Relaxed structures: Mg2Cu3Ge

One point defect at a time was put into Mg2Cu3Ge: Ge vacancy; B interstitial. The perfect cell has 24 atoms. Its lattice was held, and the atoms relaxed.

Mg2Cu3Ge (R-3m), relaxed in PBEsol (VASP):
{"group": "R-3m", "cell": {"a": 5.004, "c": 11.993}, "sites": [["Cu", "9d", 0, 0.5, 0.5], ["Ge", "3a", 0, 0, 0], ["Mg", "6c", 0, 0, 0.3763]]}

A neutral Ge vacancy in Mg2Cu3Ge (R-3m), 24-atom cell, relaxed in r2SCAN (VASP):
{"group": "R-3m", "cell": {"a": 10.027, "c": 12.014}, "sites": [["Cu", "18g", 0, 0.2519, 0.5], ["Cu", "18h", 0.0814, 0.1628, 0.1647], ["Ge", "9e", 0, 0.5, 0], ["Mg", "6c", 0, 0, 0.373], ["Mg", "18h", 0.0067, 0.5034, 0.6233]]}

A neutral Ge vacancy in Mg2Cu3Ge (R-3m), 24-atom cell, relaxed in PBEsol (VASP):
{"group": "R-3m", "cell": {"a": 10.008, "c": 11.993}, "sites": [["Cu", "18g", 0, 0.252, 0.5], ["Cu", "18h", 0.0814, 0.1628, 0.1648], ["Ge", "9e", 0, 0.5, 0], ["Mg", "6c", 0, 0, 0.3731], ["Mg", "18h", 0.0075, 0.5038, 0.6234]]}

A neutral B interstitial in Mg2Cu3Ge (R-3m), 24-atom cell, relaxed in r2SCAN (VASP):
25
Lattice="0 5.7892 4.0047 -5.0136 -2.8946 4.0047 5.0136 -2.8946 4.0047" pbc="T T T"
Cu 1.218 0.706 1.949
Mg -2.588 -1.426 3.45
Mg 2.511 -1.426 3.449
Mg -0.039 2.933 3.484
Ge -2.488 1.41 4.029
Ge 2.41 1.409 4.029
Ge -0.038 -2.193 4.057
Mg -0.039 0.262 4.61
Cu -0.04 4.338 5.826
Cu 3.717 -2.189 5.953
Cu -2.552 -0.039 6.018
Cu 2.472 -0.039 6.018
Cu -3.784 2.104 6.034
Cu 3.705 2.104 6.034
Cu -1.325 -2.248 6.083
Cu 1.247 -2.249 6.084
Cu -1.288 2.162 6.087
Cu 1.209 2.163 6.087
Mg -0.039 -0.462 7.541
B -0.04 1.66 7.705
Mg -2.452 1.403 8.475
Mg 2.373 1.404 8.476
Mg -0.039 -3.031 8.561
Cu -0.04 1.38 9.802
Ge -0.039 0.021 11.944

A neutral B interstitial in Mg2Cu3Ge (R-3m), 24-atom cell, relaxed in PBEsol (VASP):
25
Lattice="0 5.7781 3.9976 -5.004 -2.889 3.9976 5.004 -2.889 3.9976" pbc="T T T"
Cu 1.213 0.701 1.95
Mg -2.581 -1.427 3.446
Mg 2.503 -1.426 3.445
Mg -0.039 2.933 3.477
Ge -2.484 1.41 4.023
Ge 2.406 1.409 4.023
Ge -0.039 -2.191 4.066
Mg -0.039 0.267 4.603
Cu -0.04 4.328 5.819
Cu 3.711 -2.188 5.949
Cu -2.541 -0.042 6.005
Cu 2.462 -0.041 6.005
Cu -3.777 2.102 6.022
Cu 3.7 2.101 6.021
Cu -1.326 -2.255 6.083
Cu 1.247 -2.255 6.085
Cu -1.288 2.164 6.068
Cu 1.212 2.164 6.068
Mg -0.039 -0.465 7.526
B -0.038 1.659 7.67
Mg -2.445 1.406 8.458
Mg 2.366 1.406 8.458
Mg -0.04 -3.026 8.554
Cu -0.039 1.378 9.771
Ge -0.041 0.025 11.921
